Relaxed structures: BaZn2Ga6

In BaZn2Ga6, one Ga atom in 24 (10-fold site) was replaced by Li, Al or Ge. All runs used one cell of 36 atoms, in which the atoms and the lattice relaxed.

BaZn2Ga6 (P4/mmm), relaxed in r2SCAN:
{"group": "P4/mmm", "cell": {"a": 4.832, "c": 7.791}, "sites": [["Ba", "1a", 0, 0, 0], ["Ga", "1b", 0, 0, 0.5], ["Ga", "1d", 0.5, 0.5, 0.5], ["Ga", "4i", 0, 0.5, 0.3217], ["Zn", "2h", 0.5, 0.5, 0.1599]]}

BaZn2Ga6 (P4/mmm), relaxed in PBEsol:
{"group": "P4/mmm", "cell": {"a": 4.778, "c": 7.777}, "sites": [["Ba", "1a", 0, 0, 0], ["Ga", "1b", 0, 0, 0.5], ["Ga", "1d", 0.5, 0.5, 0.5], ["Ga", "4i", 0, 0.5, 0.3179], ["Zn", "2h", 0.5, 0.5, 0.1583]]}

BaZn2Ga6 (P4/mmm), relaxed in HSE06:
{"group": "P4/mmm", "cell": {"a": 4.867, "c": 7.889}, "sites": [["Ba", "1a", 0, 0, 0], ["Ga", "1b", 0, 0, 0.5], ["Ga", "1d", 0.5, 0.5, 0.5], ["Ga", "4i", 0, 0.5, 0.3216], ["Zn", "2h", 0.5, 0.5, 0.1591]]}

Li substituting for Ga (10-fold site) in BaZn2Ga6 (P4/mmm), 1 in 24, relaxed in r2SCAN:
{"group": "I4/mmm", "cell": {"a": 9.549, "c": 15.766}, "sites": [["Ba", "8f", 0.25, 0.25, 0.25], ["Ga", "2a", 0, 0, 0], ["Ga", "4c", 0, 0.5, 0], ["Ga", "8h", 0.243, 0.243, 0.5], ["Ga", "16n", 0, 0.2479, 0.409], ["Ga", "16n", 0, 0.2514, 0.0883], ["Li", "2b", 0, 0, 0.5], ["Zn", "4e", 0, 0, 0.1697], ["Zn", "4e", 0, 0, 0.328], ["Zn", "8g", 0, 0.5, 0.1703]]}

Li substituting for Ga (10-fold site) in BaZn2Ga6 (P4/mmm), 1 in 24, relaxed in PBEsol:
{"group": "I4/mmm", "cell": {"a": 9.461, "c": 15.663}, "sites": [["Ba", "8f", 0.25, 0.25, 0.25], ["Ga", "2a", 0, 0, 0], ["Ga", "4c", 0, 0.5, 0], ["Ga", "8h", 0.2447, 0.2447, 0.5], ["Ga", "16n", 0, 0.2471, 0.4078], ["Ga", "16n", 0, 0.251, 0.0905], ["Li", "2b", 0, 0, 0.5], ["Zn", "4e", 0, 0, 0.1711], ["Zn", "4e", 0, 0, 0.328], ["Zn", "8g", 0, 0.5, 0.1711]]}

Li substituting for Ga (10-fold site) in BaZn2Ga6 (P4/mmm), 1 in 24, relaxed in HSE06:
{"group": "I4/mmm", "cell": {"a": 9.623, "c": 15.945}, "sites": [["Ba", "8f", 0.25, 0.25, 0.25], ["Ga", "2a", 0, 0, 0], ["Ga", "4c", 0, 0.5, 0], ["Ga", "8h", 0.2437, 0.2437, 0.5], ["Ga", "16n", 0, 0.247, 0.4093], ["Ga", "16n", 0, 0.2514, 0.0886], ["Li", "2b", 0, 0, 0.5], ["Zn", "4e", 0, 0, 0.1703], ["Zn", "4e", 0, 0, 0.328], ["Zn", "8g", 0, 0.5, 0.1706]]}

Al substituting for Ga (10-fold site) in BaZn2Ga6 (P4/mmm), 1 in 24, relaxed in r2SCAN:
{"group": "I4/mmm", "cell": {"a": 9.648, "c": 15.591}, "sites": [["Al", "2b", 0, 0, 0.5], ["Ba", "8f", 0.25, 0.25, 0.25], ["Ga", "2a", 0, 0, 0], ["Ga", "4c", 0, 0.5, 0], ["Ga", "8h", 0.2499, 0.2499, 0.5], ["Ga", "16n", 0, 0.2488, 0.4108], ["Ga", "16n", 0, 0.2498, 0.0891], ["Zn", "4e", 0, 0, 0.1703], ["Zn", "4e", 0, 0, 0.3298], ["Zn", "8g", 0, 0.5, 0.17]]}

Al substituting for Ga (10-fold site) in BaZn2Ga6 (P4/mmm), 1 in 24, relaxed in PBEsol:
{"group": "I4/mmm", "cell": {"a": 9.564, "c": 15.487}, "sites": [["Al", "2b", 0, 0, 0.5], ["Ba", "8f", 0.25, 0.25, 0.25], ["Ga", "2a", 0, 0, 0], ["Ga", "4c", 0, 0.5, 0], ["Ga", "8h", 0.2497, 0.2497, 0], ["Ga", "16n", 0, 0.2495, 0.4091], ["Ga", "16n", 0, 0.2498, 0.091], ["Zn", "4e", 0, 0, 0.1711], ["Zn", "4e", 0, 0, 0.3296], ["Zn", "8g", 0, 0.5, 0.1707]]}

Al substituting for Ga (10-fold site) in BaZn2Ga6 (P4/mmm), 1 in 24, relaxed in HSE06:
{"group": "I4/mmm", "cell": {"a": 9.725, "c": 15.771}, "sites": [["Al", "2b", 0, 0, 0.5], ["Ba", "8f", 0.25, 0.25, 0.25], ["Ga", "2a", 0, 0, 0], ["Ga", "4c", 0, 0.5, 0], ["Ga", "8h", 0.2495, 0.2495, 0], ["Ga", "16n", 0, 0.2492, 0.4109], ["Ga", "16n", 0, 0.2497, 0.0892], ["Zn", "4e", 0, 0, 0.1709], ["Zn", "4e", 0, 0, 0.3299], ["Zn", "8g", 0, 0.5, 0.1704]]}

Ge substituting for Ga (10-fold site) in BaZn2Ga6 (P4/mmm), 1 in 24, relaxed in r2SCAN:
{"group": "I4/mmm", "cell": {"a": 9.674, "c": 15.619}, "sites": [["Ba", "8f", 0.25, 0.25, 0.25], ["Ga", "2a", 0, 0, 0], ["Ga", "4c", 0, 0.5, 0], ["Ga", "8h", 0.2494, 0.2494, 0.5], ["Ga", "16n", 0, 0.2483, 0.4111], ["Ga", "16n", 0, 0.2498, 0.0889], ["Ge", "2b", 0, 0, 0.5], ["Zn", "4e", 0, 0, 0.1692], ["Zn", "4e", 0, 0, 0.3281], ["Zn", "8g", 0, 0.5, 0.1701]]}

Ge substituting for Ga (10-fold site) in BaZn2Ga6 (P4/mmm), 1 in 24, relaxed in PBEsol:
{"group": "I4/mmm", "cell": {"a": 9.566, "c": 15.553}, "sites": [["Ba", "8f", 0.25, 0.25, 0.25], ["Ga", "2a", 0, 0, 0], ["Ga", "4c", 0, 0.5, 0], ["Ga", "8h", 0.2489, 0.2489, 0.5], ["Ga", "16n", 0, 0.2491, 0.4089], ["Ga", "16n", 0, 0.2507, 0.0909], ["Ge", "2b", 0, 0, 0.5], ["Zn", "4e", 0, 0, 0.1699], ["Zn", "4e", 0, 0, 0.3275], ["Zn", "8g", 0, 0.5, 0.1709]]}

Ge substituting for Ga (10-fold site) in BaZn2Ga6 (P4/mmm), 1 in 24, relaxed in HSE06:
{"group": "I4/mmm", "cell": {"a": 9.734, "c": 15.83}, "sites": [["Ba", "8f", 0.25, 0.25, 0.25], ["Ga", "2a", 0, 0, 0], ["Ga", "4c", 0, 0.5, 0], ["Ga", "8h", 0.249, 0.249, 0.5], ["Ga", "16n", 0, 0.2481, 0.4111], ["Ga", "16n", 0, 0.25, 0.089], ["Ge", "2b", 0, 0, 0.5], ["Zn", "4e", 0, 0, 0.1697], ["Zn", "4e", 0, 0, 0.3278], ["Zn", "8g", 0, 0.5, 0.1705]]}
